Y3PdLiAg (I4/mmm)

This crystal was built from Y3PdAg2 (P4/mmm) by replacing 50% of the Ag by Li in an ordered pattern.

Structure relaxed by r2SCAN in our DFT code. Relaxed separately: the hybrid HSE06 (our DFT code), PBEsol (our DFT code) and the machine-learned potential MACE-MPA-0.

Computing times, on virtual CPUs of a shared AMD EPYC server
Method | k-points | One run
r2SCAN (our DFT code) | 7×7×7 | 89 s on 1 CPU
PBEsol (our DFT code) | 7×7×7 | 49 s on 1 CPU
SCAN (VASP) | 7×7×7 | not given
HSE06 (our DFT code) | 7×7×7 | 59 s on 16 CPUs
MACE-MPA-0 | n/a | under 1 s on 1 CPU
One run is the wall time to compute the 12-atom cell from scratch, at fixed geometry with those k-points, plus any analysis of its bands, orbitals and charges, which differs between methods.

HSE06 tends to make a metal's bands too wide and its moments too large, so a GGA is often nearer to measurement. The density of states is a broadened average over interpolated bands, and can be 20% or more from the value at the Fermi level itself.

The crystal is tetragonal (I4/mmm). Its primitive cell in POSCAR format:
Y3PdLiAg
1.0
-3.5872 3.5872 0
-3.5872 -3.5872 0
3.5872 0 10.863
Y Pd Li Ag
6 2 2 2
Direct
0 0 0
0.5 0.5 0
0.1728 0.1728 0.3456
0.6728 0.6728 0.3456
0.3272 0.3272 0.6544
0.8272 0.8272 0.6544
0.25 0.75 0.5
0.75 0.25 0.5
0.0866 0.5866 0.1731
0.4134 0.9134 0.8269
0.5817 0.0817 0.1635
0.9183 0.4183 0.8365

At 0 K, r2SCAN finds no imaginary vibration at the zone centre. Its r2SCAN energy of mixing from Y3PdAg2 and Y3PdLi2 in the P4/mmm structure is −20 meV/atom.

Property | r2SCAN | HSE06 | PBEsol | MACE-MPA-0
Formation energy (eV/atom) | −0.399 | −0.444 | −0.379 | −0.387
Volume per atom (Å³) | 23.30 | 23.51 | 22.47 | 23.59
Bulk modulus (GPa) | n/a | n/a | 65 | 54
Density of states within 0.4 eV of E_F (states/eV per atom) | 0.73 | 0.62 | 0.83 | n/a
Shear modulus (GPa) | n/a | n/a | 30 | 26
Debye temperature from elasticity (K) | n/a | n/a | 262 | 246

It has no band gap in r2SCAN. It has none in HSE06 either.